Crystal record: SrSiP (R3)

This crystal was built from SrSiAs (R3; itself made from BaSi2 by substitution) by replacing As by P.

We optimised the atoms and lattice with plane-wave PBEsol in our DFT code, keeping the symmetry. For comparison we relaxed it with the machine-learned potential PET-OMAD-S.

Computing times, on virtual CPUs of a shared Intel Xeon (Granite Rapids) server
Method | k-points | One run
PBEsol (our DFT code) | 5×5×5 | 25 s on 1 CPU
r2SCAN (VASP) | 5×5×5 | not given
PET-OMAD-S | n/a | under 1 s on 1 CPU
One run is the wall time to compute the 12-atom cell from scratch, at fixed geometry with those k-points, plus any analysis of its bands, orbitals and charges, which differs between methods.

A machine-learned potential finds that this structure, once disturbed, distorts and gains at least 87 meV per atom. The density of states is a broadened average over interpolated bands, and can be 20% or more from the value at the Fermi level itself. The formation energy's elemental references include orthorhombic P. A review of the runs doubts the density of states, as the average over energy may be far from the value at the Fermi level itself, and can even change the other way.

Property | PBEsol | PET-OMAD-S
Formation energy (eV/atom) | −0.490 | −0.504
Volume per atom (Å³) | 22.78 | 22.65
Density of states within 0.4 eV of E_F (states/eV per atom) | 0.41 | n/a

It has no band gap in PBEsol, and the states at the Fermi level are mainly Sr d, P p and Si p.

At 0 K, PET-OMAD-S finds it unstable, with imaginary vibration at the zone centre (down to 135i cm⁻¹).

The crystal is trigonal (R3). Its primitive cell in POSCAR format:
SrSiP
1.0
4.6812 2.7027 3.6013
-4.6812 2.7027 3.6013
0 -5.4054 3.6013
Si P Sr
4 4 4
Direct
0.4232 0.4232 0.4232
0.1809 0.3147 0.6634
0.6634 0.1809 0.3147
0.3147 0.6634 0.1809
0.8401 0.8401 0.8401
0.5728 0.9001 0.0933
0.9001 0.0933 0.5728
0.0933 0.5728 0.9001
0.6432 0.3736 0.8657
0.3736 0.8657 0.6432
0.8657 0.6432 0.3736
0.129 0.129 0.129